Crystal record: Ba3Zn6Al3SiGe2 (C2)

This crystal was modelled from SrZn2AlSi (Imm2) by replacing 66.7% of the Si by Ge in an ordered pattern, then replacing Sr by Ba.

We optimised the atoms and lattice with plane-wave PBEsol in VASP, keeping the symmetry. For comparison we relaxed it with the machine-learned potential PET-OMat-S and r2SCAN (VASP).

Computing times, on virtual CPUs of a shared Intel Xeon server
Method | k-points | One run
PBEsol (VASP) | 6×6×4 | 2.7 min on 16 CPUs
r2SCAN (VASP) | 6×6×4 | 8.6 min on 16 CPUs
PET-OMat-S | n/a | under 1 s on 1 CPU
One run is the wall time to compute the 15-atom cell from scratch, at fixed geometry with those k-points, plus any analysis of its bands, orbitals and charges, which differs between methods.

The density of states is a broadened average over interpolated bands, and can be 20% or more from the value at the Fermi level itself.

Monoclinic, C2 (No. 5), with a = 6.152 Å, b = 11.045 Å, c = 9.686 Å, β = 107.5°
Al 4c (0.334, 0.7504, 0.163), 2b (0, 0.7493, 1/2)
Si 2a (0, 0.3879, 0)
Ge 4c (0.166, 0.8864, 0.332)
Zn 4c (0.166, 0.1238, 0.332), 2a (0, 0.6199, 0), 4c (0.326, 0.2513, 0.162), 2b (0, 0.2494, 1/2)
Ba 2a (0, 0.0000, 0), 4c (0.166, 0.5013, 0.333)

Method | Formation energy (eV/atom) | Volume per atom (Å³) | Bulk modulus (GPa) | Density of states within 0.4 eV of E_F (states/eV per atom)
PBEsol | −0.342 | 20.93 | n/a | 0.32
PET-OMat-S | −0.322 | 22.20 | 49 | n/a
r2SCAN | n/a | 21.63 | n/a | 0.29

It has no band gap in PBEsol.

At 0 K, PET-OMat-S finds no imaginary vibration in a supercell of 60 atoms.